Relaxed structures: ScYO3

In ScYO3 at 9 GPa, every Y atom was replaced by In or Bi. Each began in the structure of ScYO3, and the atoms and the lattice relaxed at 9 GPa within its symmetry.

ScInO3 (P63/mmc), at 9 GPa, relaxed in PBE (VASP):
{"group": "P6_3/mmc", "cell": {"a": 3.472, "c": 12.104}, "sites": [["In", "2c", "1/3", "2/3", 0.25], ["O", "2b", 0, 0, 0.25], ["O", "4f", "1/3", "2/3", 0.0738], ["Sc", "2a", 0, 0, 0]]}

ScBiO3 (P63/mmc), at 9 GPa, relaxed in PBE (VASP):
{"group": "P6_3/mmc", "cell": {"a": 3.665, "c": 12.529}, "sites": [["Bi", "2c", "1/3", "2/3", 0.25], ["O", "2b", 0, 0, 0.25], ["O", "4f", "1/3", "2/3", 0.0655], ["Sc", "2a", 0, 0, 0]]}
